Trigonal InAs2AlN4 from first principles

InAs2AlN4 was modelled from InGa2AlN4 (P3m1; itself made from InN by substitution) by replacing Ga by As.

The geometry is from PBE (Quantum ESPRESSO, 90 Ry cutoff) under symmetry constraints. Values from the machine-learned potential PET-OMAD-S follow a separate relaxation.

Computing times, on virtual CPUs of a shared server
Method | k-points | One run
PBE (Quantum ESPRESSO) | 14×14×4 | 7.2 min on 8 CPUs
r2SCAN (VASP) | 14×14×4 | not given
PET-OMAD-S | n/a | under 1 s on 1 CPU
One run is the wall time to compute the 8-atom cell from scratch, at fixed geometry with those k-points, plus any analysis of its bands, orbitals and charges, which differs between methods.

A machine-learned potential finds that this structure, once disturbed, distorts and gains at least 224 meV per atom. The density of states is a broadened average over interpolated bands, and can be 20% or more from the value at the Fermi level itself.

Formation energy (eV/atom): PBE gives 0.282, PET-OMAD-S gives 0.188
Volume per atom (Å³): PBE gives 14.07, PET-OMAD-S gives 13.51
Density of states at E_F (states/eV per atom): PBE gives 0.11

It has no band gap in PBE.

At 0 K, PET-OMAD-S finds almost no stiffness against one strain. In PBE it is unstable against its elements.

data_InAs2AlN4
_symmetry_space_group_name_H-M 'P3m1'
_symmetry_Int_Tables_number 156
_cell_length_a 3.621
_cell_length_b 3.621
_cell_length_c 9.911
_cell_angle_alpha 90
_cell_angle_beta 90
_cell_angle_gamma 120
loop_
_atom_site_label
_atom_site_fract_x
_atom_site_fract_y
_atom_site_fract_z
N1 0.3333 0.6667 0.419
N2 0 0 0.1867
N3 0.3333 0.6667 0.9669
N4 0 0 0.722
Al1 0.3333 0.6667 0.2289
As1 0 0 0.9914
As2 0.3333 0.6667 0.7553
In1 0 0 0.4898